Relaxed structures: In2Al2As3Sb

In In2Al2As3Sb, every Sb atom was replaced by P or Bi. Each began in the structure of In2Al2As3Sb, and the atoms and the lattice relaxed within its symmetry.

In2Al2As3Sb (R3m), relaxed in rev-vdW-DF2 (VASP):
{"group": "R3m", "cell": {"a": 4.262, "c": 42.085}, "sites": [["Al", "3a", 0, 0, 0.559], ["Al", "3a", 0, 0, 0.8159], ["As", "3a", 0, 0, 0.2427], ["As", "3a", 0, 0, 0.4999], ["As", "3a", 0, 0, 0.7573], ["In", "3a", 0, 0, 0.0682], ["In", "3a", 0, 0, 0.3057], ["Sb", "3a", 0, 0, 0.0012]]}

In2Al2As3Sb (R3m), relaxed in MS1 (VASP):
{"group": "R3m", "cell": {"a": 4.245, "c": 41.969}, "sites": [["Al", "3a", 0, 0, 0.5591], ["Al", "3a", 0, 0, 0.8157], ["As", "3a", 0, 0, 0.2431], ["As", "3a", 0, 0, 0.5], ["As", "3a", 0, 0, 0.757], ["In", "3a", 0, 0, 0.068], ["In", "3a", 0, 0, 0.3061], ["Sb", "3a", 0, 0, 0.0011]]}

In2Al2As3Sb (R3m), relaxed in HSE06 (our DFT code):
{"group": "R3m", "cell": {"a": 4.239, "c": 41.798}, "sites": [["Al", "3a", 0, 0, 0.1842], ["Al", "3a", 0, 0, 0.441], ["As", "3a", 0, 0, 0.2429], ["As", "3a", 0, 0, 0.5001], ["As", "3a", 0, 0, 0.7571], ["In", "3a", 0, 0, 0.694], ["In", "3a", 0, 0, 0.9318], ["Sb", "3a", 0, 0, 0.9989]]}

In2Al2As3P (R3m), relaxed in MS1 (VASP):
{"group": "R3m", "cell": {"a": 4.144, "c": 40.701}, "sites": [["Al", "3a", 0, 0, 0.5609], ["Al", "3a", 0, 0, 0.8143], ["As", "3a", 0, 0, 0.2464], ["As", "3a", 0, 0, 0.5], ["As", "3a", 0, 0, 0.7539], ["In", "3a", 0, 0, 0.0629], ["In", "3a", 0, 0, 0.3116], ["P", "3a", 0, 0, 0.0001]]}

In2Al2As3Bi (R3m), relaxed in r2SCAN (our DFT code):
{"group": "R3m", "cell": {"a": 4.26, "c": 42.366}, "sites": [["Al", "3a", 0, 0, 0.5582], ["Al", "3a", 0, 0, 0.8163], ["As", "3a", 0, 0, 0.2416], ["As", "3a", 0, 0, 0.4999], ["As", "3a", 0, 0, 0.7583], ["Bi", "3a", 0, 0, 0.0018], ["In", "3a", 0, 0, 0.07], ["In", "3a", 0, 0, 0.3039]]}

In2Al2As3Bi (R3m), relaxed in PBEsol (our DFT code):
{"group": "R3m", "cell": {"a": 4.237, "c": 42.435}, "sites": [["Al", "3a", 0, 0, 0.558], ["Al", "3a", 0, 0, 0.8166], ["As", "3a", 0, 0, 0.2414], ["As", "3a", 0, 0, 0.4999], ["As", "3a", 0, 0, 0.7586], ["Bi", "3a", 0, 0, 0.0021], ["In", "3a", 0, 0, 0.0703], ["In", "3a", 0, 0, 0.3032]]}

In2Al2As3Bi (R3m), relaxed in rev-vdW-DF2 (VASP):
{"group": "R3m", "cell": {"a": 4.27, "c": 42.971}, "sites": [["Al", "3a", 0, 0, 0.1835], ["Al", "3a", 0, 0, 0.4422], ["As", "3a", 0, 0, 0.2411], ["As", "3a", 0, 0, 0.5], ["As", "3a", 0, 0, 0.7588], ["Bi", "3a", 0, 0, 0.9978], ["In", "3a", 0, 0, 0.697], ["In", "3a", 0, 0, 0.9296]]}

In2Al2As3Bi (R3m), relaxed in MS1 (VASP):
{"group": "R3m", "cell": {"a": 4.261, "c": 42.571}, "sites": [["Al", "3a", 0, 0, 0.5583], ["Al", "3a", 0, 0, 0.8161], ["As", "3a", 0, 0, 0.2419], ["As", "3a", 0, 0, 0.5], ["As", "3a", 0, 0, 0.7582], ["Bi", "3a", 0, 0, 0.0018], ["In", "3a", 0, 0, 0.0697], ["In", "3a", 0, 0, 0.304]]}

In2Al2As3Bi (R3m), relaxed in HSE06 (our DFT code):
{"group": "R3m", "cell": {"a": 4.262, "c": 42.284}, "sites": [["Al", "3a", 0, 0, 0.5583], ["Al", "3a", 0, 0, 0.8162], ["As", "3a", 0, 0, 0.2418], ["As", "3a", 0, 0, 0.4999], ["As", "3a", 0, 0, 0.7581], ["Bi", "3a", 0, 0, 0.0017], ["In", "3a", 0, 0, 0.0698], ["In", "3a", 0, 0, 0.3042]]}
